Crystal record: Tl3NSe3 (R3m)

This crystal was derived from Tl3AsSe3 (R3m) by replacing As by N.

Method
We optimised the atoms and lattice with plane-wave r2SCAN in VASP, keeping the symmetry. We then ran GLLB-SC (GPAW) on the result. For comparison we relaxed it with PBE (GPAW) and the machine-learned potential SevenNet-l3i5.

Computing times, on virtual CPUs of a shared server
Method | k-points | One run
r2SCAN (VASP) | 4×4×4 | not given
r2SCAN (GPAW) | 4×4×4 | 3.3 min on 8 CPUs
PBE (GPAW) | 4×4×4 | 2.2 min on 2 CPUs
GLLB-SC (GPAW) | 4×4×4 | 64 s on 2 CPUs
SevenNet-l3i5 | n/a | under 1 s on 1 CPU
One run is the wall time to compute the 7-atom cell from scratch, at fixed geometry with those k-points, plus any analysis of its bands, orbitals and charges, which differs between methods.

Spin-orbit coupling is left out of the properties listed below, though the crystal holds Tl. In GLLB-SC, the valence edge lies off the points of symmetry and was only roughly located, which at times puts the hole mass 10% or more off.

Structure
The crystal is trigonal (R3m). Its primitive cell in extended XYZ format, in Å:
7
Lattice="4.8653 -2.809 -2.2738 -4.8653 -2.809 -2.2738 0 5.618 -2.2738" pbc="T T T"
N 0 0 -1.809
Se -3.275 -1.891 -3.473
Se 0 3.782 -3.473
Se 3.275 -1.891 -3.473
Tl -1.841 1.063 -4.817
Tl 1.841 1.063 -4.817
Tl 0 -2.126 -4.817

Stability
At 0 K, SevenNet-l3i5 finds it unstable, with imaginary vibration at the zone centre (down to 355i cm⁻¹). In r2SCAN it is unstable against its elements.

Properties
Property | Method and value
Band gap (eV) | r2SCAN gives 0.17, GLLB-SC gives 0.51, PBE gives 0.08
Formation energy (eV/atom) | r2SCAN gives 0.050, PBE gives 0.115, SevenNet-l3i5 gives 0.020
Volume per atom (Å³) | r2SCAN gives 26.64, PBE gives 27.68, SevenNet-l3i5 gives 27.24
Harmonic-mean electron mass (m_e) | GLLB-SC gives 0.348
Harmonic-mean hole mass (m_e) | GLLB-SC gives 0.69